Computed properties of Ba5Cr5O14 (P-3m1)

The starting structure is Materials Project mp-1190531.

Method
The geometry is from r2SCAN (our DFT code, 500 eV cutoff) under symmetry constraints. Values from PBEsol (our DFT code) follow a separate relaxation.

Computing times, on virtual CPUs of a shared AMD EPYC server
Method | k-points | One run
r2SCAN (our DFT code) | 4×4×2 | 79 s on 2 CPUs
r2SCAN (VASP) | 4×4×2 | not given
PBEsol (our DFT code) | 4×4×2 | 70 s on 1 CPU
r2SCAN+rVV10 (our DFT code) | 4×4×2 | 48 s on 2 CPUs
PBEsol0 (our DFT code) | 2×2×1 | 76 s on 1 CPU
HSE06 (our DFT code) | 2×2×1 | 76 s on 1 CPU
HSE06 (VASP) | 2×2×1 | not given
PBEsol+DMFT (w2dynamics) | 8×8×4 | not given
One run is the wall time to compute the 24-atom cell from scratch, at fixed geometry with those k-points, plus any analysis of its bands, orbitals and charges, which differs between methods. Semilocal runs correct the energies, forces and stresses of PBEsol0 (our DFT code), HSE06 (our DFT code) and HSE06 (VASP) for a coarse k-mesh, and a single run's time leaves them out. DMFT's k-points and times are for primitive cells, which can have fewer atoms, and one run covers its bands and all the iterations of its loop.

r2SCAN often misses the gap of magnetic compounds like this one. Bulk Ba5Cr5O14 was computed with parallel spins. At its relaxed geometry under PBEsol, the lower of two antiparallel starts ends about 120 meV per magnetic atom lower, so the moment, gap and stability given are not the ground state's.

Structure
data_Ba5Cr5O14
_symmetry_space_group_name_H-M 'P-3m1'
_symmetry_Int_Tables_number 164
_cell_length_a 5.734
_cell_length_b 5.734
_cell_length_c 11.961
_cell_angle_alpha 90
_cell_angle_beta 90
_cell_angle_gamma 120
loop_
_atom_site_label
_atom_site_fract_x
_atom_site_fract_y
_atom_site_fract_z
O1 0.3333 0.6667 0.0064
O2 0.1504 0.3007 0.3967
O3 0.3312 0.1656 0.1917
Cr1 0 0 0.5
Cr2 0 0 0.2925
Cr3 0.6667 0.3333 0.1346
Ba1 0 0 0
Ba2 0.3333 0.6667 0.2292
Ba3 0.6667 0.3333 0.4229

Properties
Method | Formation energy (eV/atom) | Bulk modulus (GPa) | Shear modulus (GPa)
r2SCAN | −2.696 | n/a | n/a
PBEsol | −2.449 | 111 | 48

Stability
At 0 K, PBEsol finds it unstable in this magnetic order.